Tetragonal HfZrSi2As2 from first principles

This crystal was built from HfZrGe2As2 (P4mm) by replacing Ge by Si.

How was it computed?
The geometry is from r2SCAN (our DFT code, 500 eV cutoff) under symmetry constraints. Values from PBEsol (our DFT code) follow a separate relaxation.

Computing times, on virtual CPUs of a shared AMD EPYC server
Method | k-points | One run
r2SCAN (our DFT code) | 11×11×5 | 67 s on 1 CPU
PBEsol (our DFT code) | 11×11×5 | 40 s on 1 CPU
LAK (VASP) | 11×11×5 | not given
HSE06 (our DFT code) | 9×9×4 | 63 s on 4 CPUs
HSE12s (our DFT code) | 9×9×4 | 63 s on 4 CPUs
One run is the wall time to compute the 6-atom cell from scratch, at fixed geometry with those k-points, plus any analysis of its bands, orbitals and charges, which differs between methods.

The plasma energy is the unscreened one, from the bands' slopes on the Fermi surface, which was sampled on a fine grid of its own, and not on the k-mesh. It is not the plasmon's energy, which is shifted by transitions between bands. Among metals that have been measured, Drude fits to optical data mostly come within 10% of such values for simple and noble metals. They are up to about 40% lower for transition metals and their compounds, and lower still for strongly correlated ones. The mean over directions is a root mean square, and can be far from the value in any one direction: here the values in the basal plane and along c differ by a factor of up to 2.4. Spin-orbit coupling can matter with Hf: in tests on metals with 5d elements, it lowered the plasma energy by 5% typically and 17% at most. The resistivity is only the part that phonons cause in a perfect, ordered crystal, by the Boltzmann equation with harmonic phonons and no thermal expansion. In tests, half of 74 compounds measured 1.1 to 2 times r2SCAN's value, or 1.2 to 2.1 times PBEsol's, in part from their defects. A quarter measured more, carbides often several times as much, and a few about a third less than was computed. Spin-orbit coupling is left out, and can matter with Hf: in tests with Ta, W, Re, Ir and Pt, leaving it out put the resistivity 4 to 36% low. The mean over directions is the inverse of the mean conductivity, and is near a polycrystal's value.

What does the calculation predict?
Formation energy (eV/atom): r2SCAN gives −0.790, PBEsol gives −0.812
Volume per atom (Å³): r2SCAN gives 17.89, PBEsol gives 17.43
Resistivity from phonons at 300 K (mean over directions), in μΩ cm: r2SCAN gives 19.2, PBEsol gives 17.3
Drude plasma energy (mean over directions), in eV: r2SCAN gives 5.04, PBEsol gives 4.98

It has no band gap in r2SCAN, and the states at the Fermi level are mainly As p, Zr d and Hf d. It has none in HSE06 or HSE12s either.

What is known of its stability?
At 0 K, r2SCAN finds no imaginary vibration in a supercell of 192 atoms.

Where are the atoms?
data_HfZrSi2As2
_symmetry_space_group_name_H-M 'P4mm'
_symmetry_Int_Tables_number 99
_cell_length_a 3.598
_cell_length_b 3.598
_cell_length_c 8.29
_cell_angle_alpha 90
_cell_angle_beta 90
_cell_angle_gamma 90
loop_
_atom_site_label
_atom_site_fract_x
_atom_site_fract_y
_atom_site_fract_z
Si1 0 0.5 0.7322
As1 0 0 0.3427
As2 0.5 0.5 0.1138
Zr1 0.5 0.5 0.4666
Hf1 0 0 0.9943